Computed properties of HfTa4C5 (I4/mmm)

The starting structure is that of TaC (Fm-3m), with 1/5 of the Ta replaced by Hf in one ordered arrangement.

We optimised the atoms and lattice with plane-wave r2SCAN in VASP, keeping the symmetry. For comparison we relaxed it with PBEsol (VASP) and the machine-learned potential PET-OMat-S.

Computing times, on virtual CPUs of a shared Intel Xeon server
Method | k-points | One run
r2SCAN (VASP) | 9×9×9 | 3.2 min on 2 CPUs
PBEsol (VASP) | 9×9×9 | 2.9 min on 1 CPU
PET-OMat-S | n/a | under 1 s on 1 CPU
One run is the wall time to compute the 10-atom cell from scratch, at fixed geometry with those k-points, plus any analysis of its bands, orbitals and charges, which differs between methods.

The formation energy's elemental references include diamond-cubic C. The density of states is a broadened average over interpolated bands, and can be 20% or more from the value at the Fermi level itself.

Property | r2SCAN | PBEsol | PET-OMat-S
Formation energy (eV/atom) | −0.820 | −0.749 | −0.724
Volume per atom (Å³) | 11.37 | 11.18 | 11.45
Bulk modulus (GPa) | n/a | 327 | 295
Density of states at E_F (states/eV per atom) | 0.28 | 0.30 | n/a
Shear modulus (GPa) | n/a | 226 | 186
Debye temperature from elasticity (K) | n/a | 585 | 534
Highest phonon at Γ (cm⁻¹) | n/a | 656 | 625

It has no band gap in r2SCAN, and the states at the Fermi level are mainly Ta d and C p.

A sample of this composition has been made, with a cell that fits Fm-3m (Deadmore, 1966).

At 0 K, PBEsol finds no imaginary vibration at the zone centre.

data_HfTa4C5
_symmetry_space_group_name_H-M 'I4/mmm'
_symmetry_Int_Tables_number 139
_cell_length_a 3.182
_cell_length_b 3.182
_cell_length_c 22.451
_cell_angle_alpha 90
_cell_angle_beta 90
_cell_angle_gamma 90
loop_
_atom_site_label
_atom_site_fract_x
_atom_site_fract_y
_atom_site_fract_z
C1 0 0 0.2002
C2 0 0 0.3983
C3 0 0 0
Hf1 0 0 0.5
Ta1 0 0 0.1005
Ta2 0 0 0.2994